Relaxed structures: Ga3BNP3

One point defect at a time was put into Ga3BNP3: Ga-on-B antisite; N vacancy. The perfect cell has 48 atoms. Its lattice was held, and the atoms relaxed.

Ga3BNP3 (Amm2), relaxed in r2SCAN+rVV10:
{"group": "Amm2", "cell": {"a": 3.491, "b": 7.087, "c": 10.048}, "sites": [["B", "2b", 0.5, 0, 0.498], ["Ga", "2b", 0.5, 0, 0.02], ["Ga", "4d", 0, 0.226, 0.2384], ["N", "2a", 0, 0, 0.1246], ["P", "2a", 0, 0, 0.6069], ["P", "4e", 0.5, 0.2276, 0.3868]]}

A neutral Ga-on-B antisite in Ga3BNP3 (Amm2), 48-atom cell, relaxed in r2SCAN:
{"group": "C2", "cell": {"a": 15.698, "b": 10.071, "c": 9.971, "beta": 107.7}, "sites": [["B", "2a", 0, 0.0814, 0], ["B", "4c", 0.1635, 0.08, 0.8315], ["B", "4c", 0.1695, 0.5824, 0.327], ["Ga", "2a", 0, 0.6031, 0], ["Ga", "2b", 0, 0.1039, 0.5], ["Ga", "2b", 0, 0.585, 0.5], ["Ga", "4c", 0.008, 0.8244, 0.7702], ["Ga", "4c", 0.009, 0.3185, 0.2628], ["Ga", "4c", 0.1594, 0.8218, 0.0684], ["Ga", "4c", 0.1612, 0.3187, 0.5672], ["Ga", "4c", 0.1669, 0.1028, 0.3335], ["Ga", "4c", 0.17, 0.6048, 0.84], ["Ga", "4c", 0.174, 0.3219, 0.0979], ["Ga", "4c", 0.1775, 0.8248, 0.6003], ["N", "4c", 0.0835, 0.208, 0.4168], ["N", "4c", 0.0837, 0.7083, 0.9175], ["N", "4c", 0.2496, 0.2086, 0.2495], ["P", "4c", 0.076, 0.9714, 0.1502], ["P", "4c", 0.0818, 0.1879, 0.9175], ["P", "4c", 0.0869, 0.4559, 0.674], ["P", "4c", 0.0894, 0.9685, 0.6793], ["P", "4c", 0.0906, 0.4701, 0.1808], ["P", "4c", 0.0947, 0.7036, 0.4041], ["P", "4c", 0.2404, 0.9703, 0.9812], ["P", "4c", 0.2406, 0.4731, 0.4827], ["P", "4c", 0.2479, 0.1875, 0.7525]]}

A neutral Ga-on-B antisite in Ga3BNP3 (Amm2), 48-atom cell, relaxed in PBEsol:
{"group": "C2", "cell": {"a": 15.637, "b": 10.054, "c": 9.94, "beta": 107.56}, "sites": [["B", "2a", 0, 0.0817, 0], ["B", "4c", 0.1632, 0.0803, 0.8314], ["B", "4c", 0.1696, 0.5826, 0.3266], ["Ga", "2a", 0, 0.6033, 0], ["Ga", "2b", 0, 0.104, 0.5], ["Ga", "2b", 0, 0.5849, 0.5], ["Ga", "4c", 0.0081, 0.824, 0.7704], ["Ga", "4c", 0.0092, 0.318, 0.2627], ["Ga", "4c", 0.1596, 0.8215, 0.0687], ["Ga", "4c", 0.1614, 0.3183, 0.567], ["Ga", "4c", 0.1669, 0.1028, 0.3335], ["Ga", "4c", 0.1702, 0.6052, 0.8403], ["Ga", "4c", 0.1739, 0.3216, 0.0977], ["Ga", "4c", 0.1777, 0.8245, 0.6003], ["N", "4c", 0.0835, 0.2076, 0.4168], ["N", "4c", 0.0837, 0.7081, 0.9177], ["N", "4c", 0.2495, 0.2083, 0.2494], ["P", "4c", 0.0758, 0.972, 0.15], ["P", "4c", 0.0817, 0.1873, 0.9175], ["P", "4c", 0.0873, 0.4558, 0.6746], ["P", "4c", 0.0894, 0.9689, 0.6793], ["P", "4c", 0.0907, 0.4707, 0.1811], ["P", "4c", 0.0952, 0.7037, 0.4036], ["P", "4c", 0.2401, 0.9709, 0.9807], ["P", "4c", 0.2404, 0.4739, 0.4823], ["P", "4c", 0.2476, 0.1869, 0.7527]]}

A neutral Ga-on-B antisite in Ga3BNP3 (Amm2), 48-atom cell, relaxed in r2SCAN+rVV10:
{"group": "C2", "cell": {"a": 15.658, "b": 10.048, "c": 9.948, "beta": 107.66}, "sites": [["B", "2a", 0, 0.0814, 0], ["B", "4c", 0.1635, 0.08, 0.8315], ["B", "4c", 0.1694, 0.5824, 0.327], ["Ga", "2a", 0, 0.6033, 0], ["Ga", "2b", 0, 0.1041, 0.5], ["Ga", "2b", 0, 0.5849, 0.5], ["Ga", "4c", 0.0081, 0.8242, 0.7702], ["Ga", "4c", 0.0091, 0.3183, 0.2628], ["Ga", "4c", 0.1595, 0.8216, 0.0686], ["Ga", "4c", 0.1612, 0.3185, 0.5671], ["Ga", "4c", 0.1669, 0.1029, 0.3335], ["Ga", "4c", 0.17, 0.6051, 0.84], ["Ga", "4c", 0.1739, 0.3217, 0.0978], ["Ga", "4c", 0.1775, 0.8246, 0.6003], ["N", "4c", 0.0835, 0.2079, 0.4168], ["N", "4c", 0.0837, 0.7082, 0.9176], ["N", "4c", 0.2496, 0.2085, 0.2495], ["P", "4c", 0.076, 0.9715, 0.1504], ["P", "4c", 0.0818, 0.188, 0.9175], ["P", "4c", 0.087, 0.4559, 0.6742], ["P", "4c", 0.0893, 0.9686, 0.679], ["P", "4c", 0.0905, 0.4702, 0.1807], ["P", "4c", 0.0947, 0.7038, 0.4041], ["P", "4c", 0.2404, 0.9704, 0.9813], ["P", "4c", 0.2407, 0.4732, 0.4829], ["P", "4c", 0.2479, 0.1877, 0.7525]]}

A neutral N vacancy in Ga3BNP3 (Amm2), 48-atom cell, relaxed in r2SCAN:
{"group": "C2", "cell": {"a": 15.698, "b": 10.071, "c": 9.971, "beta": 107.7}, "sites": [["B", "4c", 0.0826, 0.9976, 0.4155], ["B", "4c", 0.0832, 0.4951, 0.9169], ["B", "4c", 0.2487, 0.9984, 0.2482], ["Ga", "4c", 0.0649, 0.224, 0.1326], ["Ga", "4c", 0.076, 0.7378, 0.6507], ["Ga", "4c", 0.0825, 0.5201, 0.4156], ["Ga", "4c", 0.0899, 0.7405, 0.1811], ["Ga", "4c", 0.0923, 0.0285, 0.9056], ["Ga", "4c", 0.0931, 0.2402, 0.6808], ["Ga", "4c", 0.2428, 0.7391, 0.4866], ["Ga", "4c", 0.2443, 0.2403, 0.9846], ["Ga", "4c", 0.2445, 0.5195, 0.253], ["N", "2b", 0, 0.6243, 0.5], ["N", "4c", 0.1646, 0.6274, 0.3353], ["N", "4c", 0.1749, 0.1282, 0.8269], ["P", "2a", 0, 0.6051, 0], ["P", "2b", 0, 0.1074, 0.5], ["P", "4c", 0.0055, 0.8886, 0.2637], ["P", "4c", 0.0072, 0.3827, 0.7671], ["P", "4c", 0.1565, 0.3817, 0.0688], ["P", "4c", 0.1594, 0.8876, 0.5683], ["P", "4c", 0.1635, 0.1066, 0.3277], ["P", "4c", 0.1665, 0.6054, 0.8339], ["P", "4c", 0.1718, 0.8909, 0.0947], ["P", "4c", 0.1752, 0.3892, 0.5977]]}

A neutral N vacancy in Ga3BNP3 (Amm2), 48-atom cell, relaxed in PBEsol:
{"group": "C2", "cell": {"a": 15.637, "b": 10.054, "c": 9.94, "beta": 107.56}, "sites": [["B", "4c", 0.0825, 0.9981, 0.4153], ["B", "4c", 0.0831, 0.495, 0.9171], ["B", "4c", 0.2487, 0.9988, 0.2481], ["Ga", "4c", 0.0643, 0.2214, 0.1309], ["Ga", "4c", 0.076, 0.7376, 0.651], ["Ga", "4c", 0.0824, 0.52, 0.4154], ["Ga", "4c", 0.0899, 0.7403, 0.1812], ["Ga", "4c", 0.0914, 0.0306, 0.9068], ["Ga", "4c", 0.093, 0.2401, 0.6809], ["Ga", "4c", 0.2429, 0.7389, 0.4868], ["Ga", "4c", 0.2445, 0.2403, 0.985], ["Ga", "4c", 0.2445, 0.5194, 0.2528], ["N", "2b", 0, 0.6241, 0.5], ["N", "4c", 0.1646, 0.6272, 0.3354], ["N", "4c", 0.175, 0.1284, 0.8272], ["P", "2a", 0, 0.6043, 0], ["P", "2b", 0, 0.1069, 0.5], ["P", "4c", 0.0054, 0.8896, 0.2634], ["P", "4c", 0.007, 0.3825, 0.768], ["P", "4c", 0.1561, 0.3817, 0.0688], ["P", "4c", 0.1591, 0.8883, 0.568], ["P", "4c", 0.1635, 0.1059, 0.3276], ["P", "4c", 0.1664, 0.6045, 0.834], ["P", "4c", 0.1716, 0.8919, 0.0946], ["P", "4c", 0.1753, 0.3899, 0.598]]}

A neutral N vacancy in Ga3BNP3 (Amm2), 48-atom cell, relaxed in r2SCAN+rVV10:
{"group": "C2", "cell": {"a": 15.658, "b": 10.048, "c": 9.948, "beta": 107.66}, "sites": [["B", "4c", 0.0825, 0.9978, 0.4154], ["B", "4c", 0.0832, 0.495, 0.9169], ["B", "4c", 0.2487, 0.9986, 0.2481], ["Ga", "4c", 0.0645, 0.223, 0.1319], ["Ga", "4c", 0.076, 0.7377, 0.6508], ["Ga", "4c", 0.0824, 0.5201, 0.4155], ["Ga", "4c", 0.0899, 0.7404, 0.1811], ["Ga", "4c", 0.0919, 0.0292, 0.9058], ["Ga", "4c", 0.0931, 0.2402, 0.6807], ["Ga", "4c", 0.2429, 0.739, 0.4867], ["Ga", "4c", 0.2444, 0.2403, 0.9847], ["Ga", "4c", 0.2445, 0.5194, 0.2529], ["N", "2b", 0, 0.6242, 0.5], ["N", "4c", 0.1646, 0.6273, 0.3353], ["N", "4c", 0.175, 0.1283, 0.827], ["P", "2a", 0, 0.6052, 0], ["P", "2b", 0, 0.1076, 0.5], ["P", "4c", 0.0054, 0.8887, 0.2635], ["P", "4c", 0.0071, 0.3825, 0.7671], ["P", "4c", 0.1565, 0.3814, 0.069], ["P", "4c", 0.1594, 0.8877, 0.5684], ["P", "4c", 0.1634, 0.1068, 0.3275], ["P", "4c", 0.1665, 0.6054, 0.8339], ["P", "4c", 0.1716, 0.8912, 0.0944], ["P", "4c", 0.1752, 0.3893, 0.5976]]}
